Relaxed structures: GeBiSbTe4

In GeBiSbTe4, every Te atom was replaced by S or Se. Each began in the structure of GeBiSbTe4, and the atoms and the lattice relaxed within its symmetry.

GeBiSbS4 (I-4m2), unstable to distortion according to a learned potential, relaxed in PBE (GPAW):
{"group": "I-4m2", "cell": {"a": 5.561, "c": 11.03}, "sites": [["Bi", "2b", 0, 0, 0.5], ["Ge", "2a", 0, 0, 0], ["S", "4e", 0, 0, 0.2435], ["S", "4f", 0, 0.5, 0.503], ["Sb", "2d", 0, 0.5, 0.75]]}

GeBiSbSe4 (I-4m2), unstable to distortion according to a learned potential, relaxed in PBE (GPAW):
{"group": "I-4m2", "cell": {"a": 5.799, "c": 11.473}, "sites": [["Bi", "2b", 0, 0, 0.5], ["Ge", "2a", 0, 0, 0], ["Sb", "2d", 0, 0.5, 0.75], ["Se", "4e", 0, 0, 0.2431], ["Se", "4f", 0, 0.5, 0.5003]]}
